Relaxed structures: SnPtS2Se2

In SnPtS2Se2, one S atom in 8 (site 2 of 2) was replaced by Cl or Sb. All runs used one cell of 24 atoms, in which the atoms and the lattice relaxed.

SnPtS2Se2 (P3m1), relaxed in PBE+D3(BJ) (VASP):
{"group": "P3m1", "cell": {"a": 3.707, "c": 11.077}, "sites": [["Pt", "1a", 0, 0, 0.3742], ["S", "1a", 0, 0, 0.7434], ["S", "1c", "2/3", "1/3", 0.0078], ["Se", "1b", "1/3", "2/3", 0.2559], ["Se", "1c", "2/3", "1/3", 0.4935], ["Sn", "1b", "1/3", "2/3", 0.8752]]}

Cl substituting for S (site 2 of 2) in SnPtS2Se2 (P3m1), 1 in 8, spin-polarized, relaxed in PBE+D3(BJ) (VASP):
{"group": "P3m1", "cell": {"a": 7.447, "c": 11.142}, "sites": [["Cl", "1a", 0, 0, 0.9833], ["Pt", "1c", "2/3", "1/3", 0.6257], ["Pt", "3d", 0.1667, 0.3333, 0.6263], ["S", "1c", "2/3", "1/3", 0.2661], ["S", "3d", 0.1662, 0.3324, 0.2531], ["S", "3d", 0.5018, 0.0036, 0.9905], ["Se", "1a", 0, 0, 0.5084], ["Se", "1b", "1/3", "2/3", 0.7437], ["Se", "3d", 0.0008, 0.5004, 0.5083], ["Se", "3d", 0.3338, 0.1669, 0.7427], ["Sn", "1b", "1/3", "2/3", 0.1189], ["Sn", "3d", 0.3463, 0.1732, 0.1303]]}

Sb substituting for S (site 2 of 2) in SnPtS2Se2 (P3m1), 1 in 8, spin-polarized, relaxed in PBE+D3(BJ) (VASP):
{"group": "P3m1", "cell": {"a": 7.508, "c": 10.742}, "sites": [["Pt", "1c", "2/3", "1/3", 0.6307], ["Pt", "3d", 0.1668, 0.3336, 0.6299], ["S", "1c", "2/3", "1/3", 0.2559], ["S", "3d", 0.0049, 0.5024, 0.9867], ["S", "3d", 0.1698, 0.3396, 0.2616], ["Sb", "1a", 0, 0, 0.9508], ["Se", "1a", 0, 0, 0.5072], ["Se", "1b", "1/3", "2/3", 0.7498], ["Se", "3d", 0.0006, 0.5003, 0.5092], ["Se", "3d", 0.33, 0.165, 0.749], ["Sn", "1b", "1/3", "2/3", 0.1238], ["Sn", "3d", 0.3345, 0.1672, 0.1242]]}
